Hexagonal Ta3NbW2C6 from first principles

Ta3NbW2C6 was derived from TaNbC2 (P-6m2; itself made from NbN by substitution) by replacing 66.7% of the Nb by W in an ordered pattern.

Structure relaxed by r2SCAN in the program VASP. Relaxed separately: the machine-learned potential PET-OMat-S and LDA (VASP).

Computing times, on virtual CPUs of a shared server
Method | k-points | One run
r2SCAN (VASP) | 7×7×5 | not given
r2SCAN (GPAW) | 7×7×5 | 2 min on 6 CPUs
LDA (VASP) | 7×7×5 | not given
r2SCAN+rVV10 (VASP) | 7×7×5 | not given
PET-OMat-S | n/a | under 1 s on 1 CPU
One run is the wall time to compute the 12-atom cell from scratch, at fixed geometry with those k-points, plus any analysis of its bands, orbitals and charges, which differs between methods.

The density of states is a broadened average over interpolated bands, and can be 20% or more from the value at the Fermi level itself. The formation energy's elemental references include diamond-cubic C.

Method | Formation energy (eV/atom) | Volume per atom (Å³) | Bulk modulus (GPa) | Density of states within 0.4 eV of E_F (states/eV per atom)
r2SCAN | −0.244 | 11.16 | n/a | 0.59
PET-OMat-S | −0.221 | 11.25 | 306 | n/a
LDA | −0.226 | 10.82 | n/a | 0.59

It has no band gap in r2SCAN, and the states at the Fermi level are mainly Ta d and W d.

At 0 K, PET-OMat-S finds no imaginary vibration in a supercell of 48 atoms. Its r2SCAN energy of mixing from TaNbC2 and TaWC2 in the P-6m2 structure is +14 meV/atom.

data_Ta3NbW2C6
_symmetry_space_group_name_H-M 'P-62m'
_symmetry_Int_Tables_number 189
_cell_length_a 5.197
_cell_length_b 5.197
_cell_length_c 5.724
_cell_angle_alpha 90
_cell_angle_beta 90
_cell_angle_gamma 120
loop_
_atom_site_label
_atom_site_fract_x
_atom_site_fract_y
_atom_site_fract_z
C1 0 0.3391 0.2559
W1 0.3333 0.6667 0.5
Nb1 0 0 0.5
Ta1 0.3333 0.6667 0
Ta2 0 0 0